Relaxed structures: Mg4SeTe3

Biaxial strain was applied to Mg4SeTe3 in the (001) plane. Positive strain is tensile. Indices refer to the conventional cell of the ordered crystal (Cm). The atoms and the rest of the lattice relaxed, so that the only stress is the imposed one.

Mg4SeTe3 (Cm), -1.5% biaxial strain in the (001) plane, relaxed in PBE (GPAW):
{"group": "Cm", "cell": {"a": 16.366, "b": 4.45, "c": 7.879, "beta": 117.2}, "sites": [["Mg", "2a", 0.0026, 0.5, 0.1557], ["Mg", "2a", 0.0113, 0, 0.6931], ["Mg", "2a", 0.2418, 0.5, 0.0802], ["Mg", "2a", 0.252, 0, 0.5837], ["Se", "2a", 0.0622, 0.5, 0.8984], ["Te", "2a", 0.0617, 0, 0.3952], ["Te", "2a", 0.3096, 0, 0.9742], ["Te", "2a", 0.319, 0.5, 0.4795]]}

Mg4SeTe3 (Cm), +1.5% biaxial strain in the (001) plane, relaxed in PBE (GPAW):
{"group": "Cm", "cell": {"a": 16.481, "b": 4.586, "c": 7.746, "beta": 116.42}, "sites": [["Mg", "2a", 0.0023, 0.5, 0.8539], ["Mg", "2a", 0.0104, 0, 0.3323], ["Mg", "2a", 0.2415, 0.5, 0.4055], ["Mg", "2a", 0.2519, 0, 0.9203], ["Se", "2a", 0.0627, 0.5, 0.232], ["Te", "2a", 0.0623, 0, 0.7343], ["Te", "2a", 0.3105, 0, 0.6349], ["Te", "2a", 0.3185, 0.5, 0.1469]]}

Mg4SeTe3 (Cm), +3% biaxial strain in the (001) plane, relaxed in PBE (GPAW):
{"group": "Cm", "cell": {"a": 16.335, "b": 4.654, "c": 7.675, "beta": 114.7}, "sites": [["Mg", "2a", 0.0019, 0.5, 0.8567], ["Mg", "2a", 0.0099, 0, 0.3341], ["Mg", "2a", 0.2414, 0.5, 0.4062], ["Mg", "2a", 0.2518, 0, 0.9198], ["Se", "2a", 0.0628, 0.5, 0.2356], ["Te", "2a", 0.0624, 0, 0.7379], ["Te", "2a", 0.3112, 0, 0.6292], ["Te", "2a", 0.3186, 0.5, 0.1405]]}

Mg4SeTe3 (Cm), +3% biaxial strain in the (001) plane, other dimensions held, relaxed in PBE (GPAW):
{"group": "Cm", "cell": {"a": 16.775, "b": 4.654, "c": 7.866, "beta": 116.56}, "sites": [["Mg", "2a", 0.0028, 0.5, 0.8532], ["Mg", "2a", 0.0095, 0, 0.3311], ["Mg", "2a", 0.2417, 0.5, 0.4065], ["Mg", "2a", 0.2519, 0, 0.9201], ["Se", "2a", 0.063, 0.5, 0.2315], ["Te", "2a", 0.0627, 0, 0.734], ["Te", "2a", 0.3107, 0, 0.6366], ["Te", "2a", 0.3178, 0.5, 0.1471]]}
